Ag4Al3GaTe8 (Cm)

This crystal was built from AgAlTe2 (Pmn21) by replacing 25% of the Al by Ga in an ordered pattern.

Method
The geometry is from r2SCAN (VASP, 450 eV cutoff) under symmetry constraints. Values from PBEsol (VASP) and the machine-learned potential PET-OMat-S follow a separate relaxation.

Computing times, on virtual CPUs of a shared AMD EPYC server
Method | k-points | One run
r2SCAN (VASP) | 4×4×4 | not given
r2SCAN (GPAW) | 4×4×4 | 7.5 min on 8 CPUs
PBEsol (VASP) | 4×4×4 | not given
HSE06 (VASP) | 4×4×4 | not given
PET-OMat-S | n/a | under 1 s on 1 CPU
One run is the wall time to compute the 16-atom cell from scratch, at fixed geometry with those k-points, plus any analysis of its bands, orbitals and charges, which differs between methods. HSE06 (VASP) takes its exact exchange from every second k-point along each axis.

The density of states is a broadened average over interpolated bands, and can be 20% or more from the value at the Fermi level itself.

Properties
Property | Method and value
Formation energy (eV/atom) | r2SCAN gives −0.336, PBEsol gives −0.210, PET-OMat-S gives −0.283
Volume per atom (Å³) | r2SCAN gives 31.01, PBEsol gives 30.17, PET-OMat-S gives 31.94
Bulk modulus (GPa) | PET-OMat-S gives 38
Density of states within 0.4 eV of E_F (states/eV per atom) | r2SCAN gives 0.07, PBEsol gives 0.10

It has no band gap in r2SCAN, and the states at the Fermi level are mainly Te p and Ag d.

Stability
At 0 K, PET-OMat-S finds no imaginary vibration at the zone centre.

Structure
The crystal is monoclinic (Cm). Its primitive cell in extended XYZ format, in Å:
16
Lattice="-4.4311 -0.0068 -6.2873 4.4311 -0.0068 -6.2873 0 -8.9051 -0.0097" pbc="T T T"
Ga 0 -3.297 -6.582
Al 0 -3.314 -0.253
Al -2.217 -5.601 -3.417
Al 2.217 -5.601 -3.417
Ag 0 -7.707 -0.024
Ag 0 -7.722 -6.312
Ag -2.205 -1.21 -3.163
Ag 2.205 -1.21 -3.163
Te 0 -5.52 -8.099
Te 0 -5.497 -1.81
Te -2.221 -3.409 -4.944
Te 2.221 -3.409 -4.944
Te 0 -1.117 -7.865
Te 0 -1.14 -1.533
Te -2.216 -7.778 -4.691
Te 2.216 -7.778 -4.691